TiPtSi (F222)

TiPtSi was modelled from TiGeSi (F222; itself made from TiSi2 by substitution) by replacing Ge by Pt.

PBE: plane-wave DFT (GPAW), gave the structure
SevenNet-l3i5: machine-learned potential, relaxed for itself

Computing times, on virtual CPUs of a shared server
Method | k-points | One run
PBE (GPAW) | 9×9×9 | 2.2 min on 6 CPUs
r2SCAN (VASP) | 9×9×9 | not given
SevenNet-l3i5 | n/a | under 1 s on 1 CPU
One run is the wall time to compute the 6-atom cell from scratch, at fixed geometry with those k-points, plus any analysis of its bands, orbitals and charges, which differs between methods.

A machine-learned potential finds that this structure, once disturbed, distorts and gains at least 43 meV per atom. The density of states is a broadened average over interpolated bands, and can be 20% or more from the value at the Fermi level itself.

The crystal is orthorhombic (F222). Its primitive cell in JSON:
{"lattice_angstrom": [[0.0, 4.2604, 4.4136], [2.4425, 0.0, 4.4136], [2.4425, 4.2604, 0.0]], "species": ["Si", "Si", "Ti", "Ti", "Pt", "Pt"], "fractional": [[0.8217, 0.1783, 0.8217], [0.1783, 0.8217, 0.1783], [0.5, 0.5, 0.5], [0.75, 0.75, 0.75], [0.0916, 0.4084, 0.0916], [0.4084, 0.0916, 0.4084]]}

Property | Method and value
Formation energy (eV/atom) | PBE gives −0.571, SevenNet-l3i5 gives −0.741
Volume per atom (Å³) | PBE gives 15.31, SevenNet-l3i5 gives 15.26
Density of states at E_F (states/eV per atom) | PBE gives 0.86

It has no band gap in PBE.

A sample of this composition has been made, with a cell that fits Pnma (Ackerbauer, 2009).

At 0 K, SevenNet-l3i5 finds it unstable against strain.